Crystal record: Ga5Al3Te8 (P3m1)

Ga5Al3Te8 was derived from Ga5Al3Se8 (P3m1; itself made from GaSe by substitution) by replacing Se by Te.

Method
VASP relaxed the cell in PBE+D3(BJ), with PBE PAW potentials (Al, Ga_d, Te), a 450 eV cutoff, Gaussian smearing of 0.02 eV. That geometry also served for the hybrid HSE06@PBE (GPAW).

Computing times, on virtual CPUs of a shared server
Method | k-points | One run
PBE+D3(BJ) (VASP) | 8×8×1 | not given
r2SCAN (GPAW) | 8×8×1 | 16 min on 4 CPUs
HSE06@PBE (GPAW) | 5×5×1 | 3.5 min on 4 CPUs
One run is the wall time to compute the 16-atom cell from scratch, at fixed geometry with those k-points, plus any analysis of its bands, orbitals and charges, which differs between methods.

The HSE06@PBE k-mesh misses a band edge, which was reached by a step of 0.22 eV along the PBE+D3(BJ) bands. Spin-orbit coupling is left out of the properties listed below, though the crystal holds Te.

Structure
data_Ga5Al3Te8
_symmetry_space_group_name_H-M 'P3m1'
_symmetry_Int_Tables_number 156
_cell_length_a 4.07
_cell_length_b 4.07
_cell_length_c 33.5
_cell_angle_alpha 90
_cell_angle_beta 90
_cell_angle_gamma 120
loop_
_atom_site_label
_atom_site_fract_x
_atom_site_fract_y
_atom_site_fract_z
Al1 0.3333 0.6667 0.213
Al2 0.6667 0.3333 0.7142
Al3 0 0 0.4645
Ga1 0 0 0.5384
Ga2 0 0 0.0371
Ga3 0.3333 0.6667 0.2869
Ga4 0.6667 0.3333 0.7881
Ga5 0 0 0.9643
Te1 0 0 0.6762
Te2 0.6667 0.3333 0.926
Te3 0.6667 0.3333 0.0756
Te4 0 0 0.3256
Te5 0 0 0.1749
Te6 0.3333 0.6667 0.5771
Te7 0 0 0.8268
Te8 0.3333 0.6667 0.4264

Stability
At 0 K, the machine-learned potential PET-MAD-S 1.6+D3(BJ) finds no imaginary vibration in a supercell of 64 atoms.

Properties
Method | Band gap (eV) | Formation energy (eV/atom) | Volume per atom (Å³) | Harmonic-mean electron mass (m_e)
PBE+D3(BJ) | 0.32 | −0.302 | 30.04 | 0.298
HSE06@PBE | 0.82 | n/a | n/a | n/a

In PBE+D3(BJ) the gap is indirect; the valence edge is mainly Te p; the conduction edge is mainly Ga s and Te p. The machine-learned potential PET-MAD-S 1.6+D3(BJ) disagrees on the formation energy, giving −0.445 eV/atom.